Relaxed structures: Sc2InAlN4

Films of Sc2InAlN4 with (110) faces were cut to different thicknesses. Each has the bulk's composition, and bare surfaces. The in-plane lattice was held at the bulk's, and all atoms relaxed.

Sc2InAlN4 (P4/mmm), relaxed in HSE06:
{"group": "P4/mmm", "cell": {"a": 3.147, "c": 8.879}, "sites": [["Al", "1d", 0.5, 0.5, 0.5], ["In", "1c", 0.5, 0.5, 0], ["N", "1a", 0, 0, 0], ["N", "1b", 0, 0, 0.5], ["N", "2h", 0.5, 0.5, 0.2719], ["Sc", "2g", 0, 0, 0.2643]]}

Sc2InAlN4 (P4/mmm), relaxed in r2SCAN+D3(BJ)-ATM:
{"group": "P4/mmm", "cell": {"a": 3.147, "c": 8.88}, "sites": [["Al", "1d", 0.5, 0.5, 0.5], ["In", "1c", 0.5, 0.5, 0], ["N", "1a", 0, 0, 0], ["N", "1b", 0, 0, 0.5], ["N", "2h", 0.5, 0.5, 0.2724], ["Sc", "2g", 0, 0, 0.2641]]}

The (110) surface of Sc2InAlN4 (P4/mmm), 4.4 Å film, relaxed in HSE06:
16
Lattice="8.8821 0 0 0 4.4523 0 0 0 15.2207" pbc="T T F"
N 0 2.226 6.445
In 0 0 6.481
Sc 2.329 2.226 6.516
Sc 6.553 2.226 6.516
N 2.421 0 6.557
N 6.461 0 6.557
N 4.441 2.226 6.559
Al 4.441 0 6.727
Al 4.441 2.226 8.493
Sc 2.329 0 8.705
N 4.441 0 8.661
Sc 6.553 0 8.705
In 0 2.226 8.74
N 2.421 2.226 8.664
N 6.461 2.226 8.664
N 0 0 8.775

The (110) surface of Sc2InAlN4 (P4/mmm), 4.4 Å film, relaxed in PBEsol:
16
Lattice="8.8869 0 0 0 4.4413 0 0 0 15.2207" pbc="T T F"
In 0 0 6.471
N 0 2.221 6.451
Sc 2.325 2.221 6.522
Sc 6.562 2.221 6.522
N 2.426 0 6.568
N 6.461 0 6.568
N 4.443 2.221 6.555
Al 4.443 0 6.721
Al 4.443 2.221 8.499
Sc 2.325 0 8.698
N 4.443 0 8.666
Sc 6.562 0 8.698
In 0 2.221 8.749
N 2.426 2.221 8.652
N 6.461 2.221 8.652
N 0 0 8.77

The (110) surface of Sc2InAlN4 (P4/mmm), 4.4 Å film, relaxed in r2SCAN:
16
Lattice="8.9028 0 0 0 4.4611 0 0 0 15.2207" pbc="T T F"
In 0 0 6.466
N 0 2.231 6.453
Sc 2.334 2.231 6.513
Sc 6.569 2.231 6.513
N 2.435 0 6.557
N 6.468 0 6.557
N 4.451 2.231 6.565
Al 4.451 0 6.722
Al 4.451 2.231 8.498
Sc 2.334 0 8.708
N 4.451 0 8.656
Sc 6.569 0 8.708
N 2.435 2.231 8.663
N 6.468 2.231 8.663
N 0 0 8.768
In 0 2.231 8.754

The (110) surface of Sc2InAlN4 (P4/mmm), 4.4 Å film, relaxed in r2SCAN+D3(BJ)-ATM:
16
Lattice="8.8801 0 0 0 4.4512 0 0 0 15.2207" pbc="T T F"
In 0 0 6.465
N 0 2.226 6.452
Sc 2.325 2.226 6.512
Sc 6.555 2.226 6.512
N 2.426 0 6.557
N 6.454 0 6.557
N 4.44 2.226 6.565
Al 4.44 0 6.722
Al 4.44 2.226 8.498
Sc 2.325 0 8.709
N 4.44 0 8.655
Sc 6.555 0 8.709
N 2.426 2.226 8.664
N 6.454 2.226 8.664
N 0 0 8.769
In 0 2.226 8.755

The (110) surface of Sc2InAlN4 (P4/mmm), 6.7 Å film, relaxed in HSE06:
24
Lattice="8.8821 0 0 0 4.4523 0 0 0 17.4413" pbc="T T F"
In 0 0 6.386
N 0 2.226 6.402
N 2.45 0 6.527
N 6.432 0 6.527
Sc 2.366 2.226 6.54
Sc 6.516 2.226 6.54
N 4.441 2.226 6.74
Al 4.441 0 6.804
N 0 0 8.721
Sc 2.24 0 8.721
N 4.441 0 8.721
Sc 6.643 0 8.721
In 0 2.226 8.721
N 2.33 2.226 8.721
Al 4.441 2.226 8.721
N 6.552 2.226 8.721
Al 4.441 0 10.638
N 4.441 2.226 10.702
N 2.45 0 10.914
N 6.432 0 10.914
Sc 2.366 2.226 10.902
Sc 6.516 2.226 10.902
N 0 2.226 11.039
In 0 0 11.055

The (110) surface of Sc2InAlN4 (P4/mmm), 6.7 Å film, relaxed in PBEsol:
24
Lattice="8.8869 0 0 0 4.4413 0 0 0 17.4413" pbc="T T F"
In 0 0 6.375
N 0 2.221 6.411
N 2.451 0 6.542
N 6.436 0 6.542
Sc 2.363 2.221 6.549
Sc 6.524 2.221 6.549
N 4.443 2.221 6.732
Al 4.443 0 6.8
N 0 0 8.721
Sc 2.232 0 8.721
N 4.443 0 8.721
Sc 6.654 0 8.721
In 0 2.221 8.721
N 2.342 2.221 8.721
Al 4.443 2.221 8.721
N 6.544 2.221 8.721
Al 4.443 0 10.642
N 4.443 2.221 10.709
N 2.451 0 10.899
N 6.436 0 10.899
Sc 2.363 2.221 10.892
Sc 6.524 2.221 10.892
N 0 2.221 11.031
In 0 0 11.067

The (110) surface of Sc2InAlN4 (P4/mmm), 6.7 Å film, relaxed in r2SCAN:
24
Lattice="8.9028 0 0 0 4.4611 0 0 0 17.4413" pbc="T T F"
In 0 0 6.369
N 0 2.231 6.403
N 2.464 0 6.527
N 6.439 0 6.527
Sc 2.373 2.231 6.533
Sc 6.529 2.231 6.533
N 4.451 2.231 6.744
Al 4.451 0 6.802
N 0 0 8.721
Sc 2.24 0 8.721
N 4.451 0 8.721
Sc 6.663 0 8.721
In 0 2.231 8.721
N 2.34 2.231 8.721
Al 4.451 2.231 8.721
N 6.563 2.231 8.721
Al 4.451 0 10.64
N 4.451 2.231 10.698
N 2.464 0 10.914
N 6.439 0 10.914
Sc 2.373 2.231 10.909
Sc 6.529 2.231 10.909
N 0 2.231 11.038
In 0 0 11.072

The (110) surface of Sc2InAlN4 (P4/mmm), 6.7 Å film, relaxed in r2SCAN+D3(BJ)-ATM:
24
Lattice="8.8801 0 0 0 4.4512 0 0 0 17.4413" pbc="T T F"
In 0 0 6.371
N 0 2.226 6.404
N 2.455 0 6.528
N 6.425 0 6.528
Sc 2.365 2.226 6.533
Sc 6.516 2.226 6.533
N 4.44 2.226 6.745
Al 4.44 0 6.803
N 0 0 8.721
Sc 2.234 0 8.721
N 4.44 0 8.721
Sc 6.647 0 8.721
In 0 2.226 8.721
N 2.334 2.226 8.721
Al 4.44 2.226 8.721
N 6.546 2.226 8.721
Al 4.44 0 10.639
N 4.44 2.226 10.697
N 2.455 0 10.913
N 6.425 0 10.913
Sc 2.365 2.226 10.908
Sc 6.516 2.226 10.908
N 0 2.226 11.038
In 0 0 11.07

The (110) surface of Sc2InAlN4 (P4/mmm), 8.9 Å film, relaxed in HSE06:
32
Lattice="8.8821 0 0 0 4.4523 0 0 0 19.662" pbc="T T F"
In 0 0 6.371
N 0 2.226 6.368
N 2.479 0 6.554
N 6.403 0 6.554
Sc 2.394 2.226 6.55
Sc 6.488 2.226 6.55
N 4.441 2.226 6.804
Al 4.441 0 6.868
N 0 0 8.664
Sc 2.256 0 8.735
Sc 6.626 0 8.735
In 0 2.226 8.652
N 2.333 2.226 8.718
N 6.549 2.226 8.718
N 4.441 0 8.839
Al 4.441 2.226 8.799
N 4.441 2.226 10.823
N 2.333 0 10.944
Al 4.441 0 10.863
N 6.549 0 10.944
Sc 2.256 2.226 10.927
Sc 6.626 2.226 10.927
In 0 0 11.01
N 0 2.226 10.998
Al 4.441 2.226 12.794
N 4.441 0 12.858
Sc 2.394 0 13.112
Sc 6.488 0 13.112
N 2.479 2.226 13.108
N 6.403 2.226 13.108
N 0 0 13.294
In 0 2.226 13.291

The (110) surface of Sc2InAlN4 (P4/mmm), 8.9 Å film, relaxed in PBEsol:
32
Lattice="8.8869 0 0 0 4.4413 0 0 0 19.662" pbc="T T F"
In 0 0 6.358
N 0 2.221 6.373
N 2.478 0 6.572
N 6.408 0 6.572
Sc 2.39 2.221 6.56
Sc 6.497 2.221 6.56
N 4.443 2.221 6.799
Al 4.443 0 6.868
N 0 0 8.665
Sc 2.25 0 8.738
Sc 6.637 0 8.738
In 0 2.221 8.651
N 2.343 2.221 8.719
N 6.544 2.221 8.719
N 4.443 0 8.839
Al 4.443 2.221 8.803
N 4.443 2.221 10.823
N 2.343 0 10.943
Al 4.443 0 10.859
N 6.544 0 10.943
Sc 2.25 2.221 10.924
Sc 6.637 2.221 10.924
In 0 0 11.011
N 0 2.221 10.997
Al 4.443 2.221 12.794
N 4.443 0 12.863
Sc 2.39 0 13.102
Sc 6.497 0 13.102
N 2.478 2.221 13.09
N 6.408 2.221 13.09
N 0 0 13.289
In 0 2.221 13.304

The (110) surface of Sc2InAlN4 (P4/mmm), 8.9 Å film, relaxed in r2SCAN:
32
Lattice="8.9028 0 0 0 4.4611 0 0 0 19.662" pbc="T T F"
In 0 0 6.35
N 0 2.231 6.365
Sc 2.402 2.231 6.541
Sc 6.501 2.231 6.541
N 2.494 0 6.552
N 6.408 0 6.552
N 4.451 2.231 6.809
Al 4.451 0 6.865
In 0 2.231 8.649
N 0 0 8.658
Sc 2.257 0 8.732
Sc 6.646 0 8.732
N 2.342 2.231 8.716
N 6.561 2.231 8.716
N 4.451 0 8.837
Al 4.451 2.231 8.802
N 4.451 2.231 10.825
N 2.342 0 10.946
Al 4.451 0 10.86
N 6.561 0 10.946
Sc 2.257 2.231 10.93
Sc 6.646 2.231 10.93
In 0 0 11.013
N 0 2.231 11.004
Al 4.451 2.231 12.797
N 4.451 0 12.853
Sc 2.402 0 13.121
Sc 6.501 0 13.121
N 2.494 2.231 13.11
N 6.408 2.231 13.11
N 0 0 13.296
In 0 2.231 13.312

The (110) surface of Sc2InAlN4 (P4/mmm), 8.9 Å film, relaxed in r2SCAN+D3(BJ)-ATM:
32
Lattice="8.8801 0 0 0 4.4512 0 0 0 19.662" pbc="T T F"
In 0 0 6.355
N 0 2.226 6.369
Sc 2.392 2.226 6.543
Sc 6.488 2.226 6.543
N 2.484 0 6.555
N 6.396 0 6.555
N 4.44 2.226 6.812
Al 4.44 0 6.868
N 0 0 8.66
Sc 2.251 0 8.735
Sc 6.629 0 8.735
In 0 2.226 8.653
N 2.337 2.226 8.718
N 6.544 2.226 8.718
N 4.44 0 8.838
Al 4.44 2.226 8.803
N 4.44 2.226 10.824
N 2.337 0 10.944
Al 4.44 0 10.859
N 6.544 0 10.944
Sc 2.251 2.226 10.927
Sc 6.629 2.226 10.927
In 0 0 11.009
N 0 2.226 11.002
Al 4.44 2.226 12.794
N 4.44 0 12.85
Sc 2.392 0 13.118
Sc 6.488 0 13.118
N 2.484 2.226 13.107
N 6.396 2.226 13.107
N 0 0 13.293
In 0 2.226 13.307

The (110) surface of Sc2InAlN4 (P4/mmm), 11.1 Å film, relaxed in HSE06:
40
Lattice="8.8821 0 0 0 4.4523 0 0 0 21.8826" pbc="T T F"
In 0 0 6.375
N 0 2.226 6.38
N 2.478 0 6.554
N 6.404 0 6.554
Sc 2.397 2.226 6.556
Sc 6.485 2.226 6.556
N 4.441 2.226 6.797
Al 4.441 0 6.864
N 0 0 8.659
Sc 2.278 0 8.743
Sc 6.604 0 8.743
In 0 2.226 8.653
N 2.36 2.226 8.732
N 6.522 2.226 8.732
N 4.441 0 8.845
Al 4.441 2.226 8.801
In 0 0 10.941
N 2.367 0 10.941
Al 4.441 0 10.941
N 6.515 0 10.941
N 0 2.226 10.941
Sc 2.299 2.226 10.941
N 4.441 2.226 10.941
Sc 6.583 2.226 10.941
N 4.441 0 13.037
Sc 2.278 0 13.14
Sc 6.604 0 13.14
Al 4.441 2.226 13.082
N 0 0 13.223
In 0 2.226 13.229
N 2.36 2.226 13.151
N 6.522 2.226 13.151
Al 4.441 0 15.019
N 4.441 2.226 15.085
N 2.478 0 15.328
N 6.404 0 15.328
Sc 2.397 2.226 15.326
Sc 6.485 2.226 15.326
In 0 0 15.508
N 0 2.226 15.502

The (110) surface of Sc2InAlN4 (P4/mmm), 11.1 Å film, relaxed in PBEsol:
40
Lattice="8.8869 0 0 0 4.4413 0 0 0 21.8826" pbc="T T F"
In 0 0 6.359
N 0 2.221 6.383
N 2.479 0 6.576
N 6.408 0 6.576
Sc 2.396 2.221 6.57
Sc 6.491 2.221 6.57
N 4.443 2.221 6.802
Al 4.443 0 6.872
In 0 2.221 8.65
N 0 0 8.658
Sc 2.271 0 8.748
Sc 6.616 0 8.748
N 2.366 2.221 8.737
N 6.521 2.221 8.737
Al 4.443 2.221 8.816
N 4.443 0 8.854
In 0 0 10.941
N 2.371 0 10.941
Al 4.443 0 10.941
N 6.516 0 10.941
N 0 2.221 10.941
Sc 2.292 2.221 10.941
N 4.443 2.221 10.941
Sc 6.595 2.221 10.941
N 4.443 0 13.029
Sc 2.271 0 13.135
Sc 6.616 0 13.135
N 2.366 2.221 13.146
Al 4.443 2.221 13.066
N 6.521 2.221 13.146
N 0 0 13.224
In 0 2.221 13.233
Al 4.443 0 15.011
N 4.443 2.221 15.081
N 2.479 0 15.307
N 6.408 0 15.307
Sc 2.396 2.221 15.313
Sc 6.491 2.221 15.313
In 0 0 15.523
N 0 2.221 15.499

The (110) surface of Sc2InAlN4 (P4/mmm), 11.1 Å film, relaxed in r2SCAN:
40
Lattice="8.9028 0 0 0 4.4611 0 0 0 21.8826" pbc="T T F"
In 0 0 6.351
N 0 2.231 6.374
Sc 2.405 2.231 6.544
Sc 6.497 2.231 6.544
N 2.493 0 6.55
N 6.41 0 6.55
N 4.451 2.231 6.799
Al 4.451 0 6.858
In 0 2.231 8.647
N 0 0 8.651
Sc 2.281 0 8.737
Sc 6.622 0 8.737
N 2.37 2.231 8.728
N 6.533 2.231 8.728
N 4.451 0 8.841
Al 4.451 2.231 8.8
In 0 0 10.941
N 2.378 0 10.941
Al 4.451 0 10.941
N 6.525 0 10.941
N 0 2.231 10.941
Sc 2.303 2.231 10.941
N 4.451 2.231 10.941
Sc 6.6 2.231 10.941
N 4.451 0 13.041
Sc 2.281 0 13.145
Sc 6.622 0 13.145
Al 4.451 2.231 13.082
N 0 0 13.232
In 0 2.231 13.235
N 2.37 2.231 13.155
N 6.533 2.231 13.155
Al 4.451 0 15.025
N 4.451 2.231 15.084
N 2.493 0 15.333
N 6.41 0 15.333
Sc 2.405 2.231 15.339
Sc 6.497 2.231 15.339
In 0 0 15.532
N 0 2.231 15.508

The (110) surface of Sc2InAlN4 (P4/mmm), 11.1 Å film, relaxed in r2SCAN+D3(BJ)-ATM:
40
Lattice="8.8801 0 0 0 4.4512 0 0 0 21.8826" pbc="T T F"
In 0 0 6.357
N 0 2.226 6.379
Sc 2.396 2.226 6.549
Sc 6.484 2.226 6.549
N 2.484 0 6.556
N 6.396 0 6.556
N 4.44 2.226 6.806
Al 4.44 0 6.865
N 0 0 8.656
Sc 2.273 0 8.742
Sc 6.607 0 8.742
In 0 2.226 8.652
N 2.363 2.226 8.732
N 6.517 2.226 8.732
N 4.44 0 8.846
Al 4.44 2.226 8.806
In 0 0 10.941
N 2.371 0 10.941
Al 4.44 0 10.941
N 6.509 0 10.941
N 0 2.226 10.941
Sc 2.295 2.226 10.941
N 4.44 2.226 10.941
Sc 6.585 2.226 10.941
N 4.44 0 13.037
Sc 2.273 0 13.14
Sc 6.607 0 13.14
Al 4.44 2.226 13.076
N 0 0 13.227
In 0 2.226 13.23
N 2.363 2.226 13.151
N 6.517 2.226 13.151
Al 4.44 0 15.018
N 4.44 2.226 15.077
N 2.484 0 15.327
N 6.396 0 15.327
Sc 2.396 2.226 15.333
Sc 6.484 2.226 15.333
In 0 0 15.525
N 0 2.226 15.503
